Computed properties of Cd2Mn2O7 (Fd-3m)

Cd2Mn2O7 was built from Cd2Re2O7 (Fd-3m) by replacing Re by Mn.

Structure relaxed by PBEsol in the program VASP. Relaxed separately: the machine-learned potential MACE-MPA-0.

Computing times, on virtual CPUs of a shared server
Method | k-points | One run
PBEsol (VASP) | 6×6×6 | 3 min on 8 CPUs
r2SCAN (VASP) | 6×6×6 | 2.5 min on 16 CPUs
HSE03 (VASP) | 3×3×3 | 38 min on 16 CPUs
MACE-MPA-0 | n/a | 1.4 s on 1 CPU
One run is the wall time to compute the 22-atom cell from scratch, at fixed geometry with those k-points, plus any analysis of its bands, orbitals and charges, which differs between methods.

The formation energy's elemental references include antiferromagnetic fcc Mn. Bulk Cd2Mn2O7 was computed with parallel spins. At its relaxed geometry under PBEsol, one antiparallel start ends about 65 meV per magnetic atom higher, and no other order was tried.

The crystal is cubic (Fd-3m). Its primitive cell in extended XYZ format, in Å:
22
Lattice="0 4.8881 4.8881 4.8881 0 4.8881 4.8881 4.8881 0" pbc="T T T"
O 0 0 0
O 2.444 2.444 2.444
O 4.888 4.888 3.009
O 7.332 7.332 5.453
O 4.888 6.768 4.888
O 3.009 4.888 4.888
O 6.768 4.888 4.888
O 4.888 3.009 4.888
O 4.888 4.888 6.768
O 5.453 7.332 7.332
O 9.212 7.332 7.332
O 7.332 7.332 9.212
O 7.332 9.212 7.332
O 7.332 5.453 7.332
Cd 3.666 1.222 3.666
Cd 3.666 3.666 1.222
Cd 1.222 3.666 3.666
Cd 1.222 1.222 1.222
Mn 3.666 6.11 3.666
Mn 3.666 3.666 6.11
Mn 6.11 3.666 3.666
Mn 6.11 6.11 6.11

Property | Method and value
Formation energy (eV/atom) | PBEsol gives −1.363
Spin moment per atom (μB) | PBEsol gives 0.36
Volume per atom (Å³) | PBEsol gives 10.62, MACE-MPA-0 gives 11.44
Bulk modulus (GPa) | MACE-MPA-0 gives 129

It has no band gap in PBEsol, and the states at the Fermi level are mainly O p and Mn d.

At 0 K, MACE-MPA-0 finds no imaginary vibration at the zone centre.